Relaxed structures: GeSn7

One point defect at a time was put into GeSn7: Sn vacancy (next to 1 Ge and 3 Sn); Sn vacancy (next to 4 Sn); Ge interstitial. The perfect cell has 32 atoms. Its lattice was held, and the atoms relaxed.

A neutral Sn vacancy (next to 1 Ge and 3 Sn) in GeSn7 (P-43m), 32-atom cell, relaxed in PBE (GPAW):
{"group": "R3m", "cell": {"a": 18.476, "c": 11.314}, "sites": [["Ge", "3a", 0, 0, 0.0372], ["Ge", "9b", 0.1668, 0.3336, 0.3307], ["Sn", "9b", 0.0769, 0.1539, 0.922], ["Sn", "9b", 0.0826, 0.1652, 0.6671], ["Sn", "9b", 0.1299, 0.065, 0.3226], ["Sn", "9b", 0.167, 0.3341, 0.5752], ["Sn", "9b", 0.1714, 0.0857, 0.5763], ["Sn", "18c", 0.004, 0.244, 0.2561], ["Sn", "18c", 0.0043, 0.2522, 0.0005]]}

A neutral Sn vacancy (next to 4 Sn) in GeSn7 (P-43m), 32-atom cell, relaxed in PBE (GPAW):
{"group": "I-42m", "cell": {"a": 13.065, "c": 13.065}, "sites": [["Ge", "8i", 0.2483, 0.2483, 0.5006], ["Sn", "2a", 0, 0, 0], ["Sn", "4c", 0, 0.5, 0], ["Sn", "8i", 0.1095, 0.1095, 0.5852], ["Sn", "8i", 0.1299, 0.1299, 0.1246], ["Sn", "16j", 0.0044, 0.241, 0.7394], ["Sn", "16j", 0.1292, 0.3668, 0.8754]]}

A neutral Ge interstitial in GeSn7 (P-43m), 32-atom cell, relaxed in PBE (GPAW):
{"group": "I-43m", "cell": {"a": 13.065}, "sites": [["Ge", "2a", 0, 0, 0], ["Ge", "8c", 0.2453, 0.2453, 0.7547], ["Sn", "8c", 0.1345, 0.1345, 0.1345], ["Sn", "12d", 0, 0.25, 0.5], ["Sn", "12e", 0, 0, 0.2486], ["Sn", "24g", 0.1285, 0.1285, 0.6291]]}
